HfZrIrP (Pm)

HfZrIrP was derived from Zr2CoP (P21/m) by making a 1 + 1 superlattice of Zr and Hf (010) planes (on the ordered crystal's own axes), then replacing Co by Ir.

How was it computed?
VASP relaxed the cell in PBE, with PBE PAW potentials (P, Zr_sv, Hf_pv, Ir), a 450 eV cutoff, Gaussian smearing of 0.1 eV. A copy was also relaxed with the machine-learned potential MACE-MPA-0.

Computing times, on virtual CPUs of a shared server
Method | k-points | One run
PBE (VASP) | 10×7×5 | 3.3 min on 2 CPUs
TPSS (VASP) | 10×7×5 | 5.5 min on 8 CPUs
MACE-MPA-0 | n/a | under 1 s on 1 CPU
One run is the wall time to compute the 8-atom cell from scratch, at fixed geometry with those k-points, plus any analysis of its bands, orbitals and charges, which differs between methods.

The density of states is a broadened average over interpolated bands, and can be 20% or more from the value at the Fermi level itself. The formation energy's elemental references include orthorhombic P.

Where are the atoms?
Monoclinic, Pm (No. 6), with a = 5.319 Å, b = 3.794 Å, c = 7.590 Å, β = 109.6°
P 1a (0.121, 0, 0.797), 1b (0.878, 1/2, 0.203)
Ir 1a (0.636, 0, 0.292), 1b (0.366, 1/2, 0.708)
Hf 1a (0.228, 0, 0.432), 1a (0.707, 0, 0.922)
Zr 1b (0.774, 1/2, 0.569), 1b (0.288, 1/2, 0.076)

What does the calculation predict?
Property | Method and value
Formation energy (eV/atom) | PBE gives −1.078, MACE-MPA-0 gives −1.095
Volume per atom (Å³) | PBE gives 18.04, MACE-MPA-0 gives 17.73
Bulk modulus (GPa) | MACE-MPA-0 gives 163
Density of states at E_F (states/eV per atom) | PBE gives 0.65

It has no band gap in PBE, and the states at the Fermi level are mainly Zr d, Hf d and Ir d.

What is known of its stability?
At 0 K, MACE-MPA-0 finds no imaginary vibration in a supercell of 32 atoms.